Relaxed structures: Al4P2BiSb

A uniaxial stress strained Al4P2BiSb along [010]. Positive strain is tensile. Indices refer to the conventional cell of the ordered crystal (Pmm2). On the tetragonal axes of the simpler crystal in which Bi and Sb aren't told apart, [010] is of the type <100>. The atoms and the rest of the lattice relaxed, so that the only stress is the imposed one.

Al4P2BiSb (Pmm2), -2.4% uniaxial strain along [010], relaxed in PBEsol (VASP):
{"group": "Pmm2", "cell": {"a": 4.136, "b": 8.068, "c": 5.932}, "sites": [["Al", "1a", 0, 0, 0.2858], ["Al", "1b", 0, 0.5, 0.2738], ["Al", "2h", 0.5, 0.2546, 0.7163], ["Bi", "1c", 0.5, 0, 0.0017], ["P", "2g", 0, 0.2529, 0.5018], ["Sb", "1d", 0.5, 0.5, 0.0024]]}

Al4P2BiSb (Pmm2), -1.2% uniaxial strain along [010], relaxed in PBEsol (VASP):
{"group": "Pmm2", "cell": {"a": 4.134, "b": 8.167, "c": 5.898}, "sites": [["Al", "1a", 0, 0, 0.2866], ["Al", "1b", 0, 0.5, 0.2746], ["Al", "2h", 0.5, 0.2545, 0.7176], ["Bi", "1c", 0.5, 0, 0.0006], ["P", "2g", 0, 0.2528, 0.5009], ["Sb", "1d", 0.5, 0.5, 0.0014]]}

Al4P2BiSb (Pmm2), +1.2% uniaxial strain along [010], relaxed in PBEsol (VASP):
{"group": "Pmm2", "cell": {"a": 4.132, "b": 8.366, "c": 5.829}, "sites": [["Al", "1a", 0, 0, 0.2886], ["Al", "1b", 0, 0.5, 0.2769], ["Al", "2h", 0.5, 0.2546, 0.7191], ["Bi", "1c", 0.5, 0, 0.9984], ["P", "2g", 0, 0.2527, 0.4992], ["Sb", "1d", 0.5, 0.5, 0.9995]]}

Al4P2BiSb (Pmm2), +2.4% uniaxial strain along [010], relaxed in PBEsol (VASP):
{"group": "Pmm2", "cell": {"a": 4.131, "b": 8.465, "c": 5.792}, "sites": [["Al", "1a", 0, 0, 0.2897], ["Al", "1b", 0, 0.5, 0.278], ["Al", "2h", 0.5, 0.2546, 0.7198], ["Bi", "1c", 0.5, 0, 0.9973], ["P", "2g", 0, 0.2526, 0.4983], ["Sb", "1d", 0.5, 0.5, 0.9986]]}

Al4P2BiSb (Pmm2), +2.4% uniaxial strain along [010], other dimensions held, relaxed in PBEsol (VASP):
{"group": "Pmm2", "cell": {"a": 4.133, "b": 8.465, "c": 5.864}, "sites": [["Al", "1a", 0, 0, 0.2889], ["Al", "1b", 0, 0.5, 0.2774], ["Al", "2h", 0.5, 0.2546, 0.7203], ["Bi", "1c", 0.5, 0, 0.9975], ["P", "2g", 0, 0.2527, 0.4985], ["Sb", "1d", 0.5, 0.5, 0.9987]]}
